Mn2CoMoO6 (R3)

Mn2CoMoO6 was derived from Mn2FeMoO6 (R3) by replacing Fe by Co.

Our DFT code relaxed the cell in PBEsol, with our DFT code's soft PAW datasets, plane waves to 420 eV, Gaussian smearing of 0.1 eV. A copy was also relaxed with the machine-learned potential MACE-MPA-0.

Computing times, on virtual CPUs of a shared AMD EPYC server
Method | k-points | One run
PBEsol (our DFT code) | 8×8×8 | 1.8 min on 1 CPU
r2SCAN-L (VASP) | 8×8×8 | not given
HSE06 (VASP) | 5×5×5 | not given
MACE-MPA-0 | n/a | under 1 s on 1 CPU
One run is the wall time to compute the 10-atom cell from scratch, at fixed geometry with those k-points, plus any analysis of its bands, orbitals and charges, which differs between methods.

PBEsol often misses the gap of magnetic compounds like this one. The formation energy's elemental references include antiferromagnetic fcc Mn. Bulk Mn2CoMoO6 was computed with parallel spins. At its relaxed geometry under PBEsol, one antiparallel start ends about 90 meV per magnetic atom higher, and no other order was tried.

Method | Formation energy (eV/atom) | Spin moment per atom (μB) | Volume per atom (Å³) | Bulk modulus (GPa)
PBEsol | −1.530 | 0.50 | 9.25 | 239
MACE-MPA-0 | n/a | n/a | 12.05 | n/a

It has no band gap in PBEsol, and the states at the Fermi level are mainly Mn d and Co d. The hybrid HSE06 in our DFT code has no result, as its electronic state failed the program's own checks. The hybrid HSEsol in our DFT code has no result, as its electronic state failed the program's own checks.

At 0 K, PBEsol finds no imaginary vibration at the zone centre, though MACE-MPA-0 finds almost no stiffness against one strain.

data_Mn2CoMoO6
_symmetry_space_group_name_H-M 'R3'
_symmetry_Int_Tables_number 146
_cell_length_a 4.696
_cell_length_b 4.696
_cell_length_c 14.529
_cell_angle_alpha 90
_cell_angle_beta 90
_cell_angle_gamma 120
loop_
_atom_site_label
_atom_site_fract_x
_atom_site_fract_y
_atom_site_fract_z
O1 0.6539 0.0046 0.2813
O2 0.0108 0.3293 0.1144
Mn1 0 0 0.0251
Mn2 0 0 0.5255
Co1 0 0 0.7072
Mo1 0 0 0.2064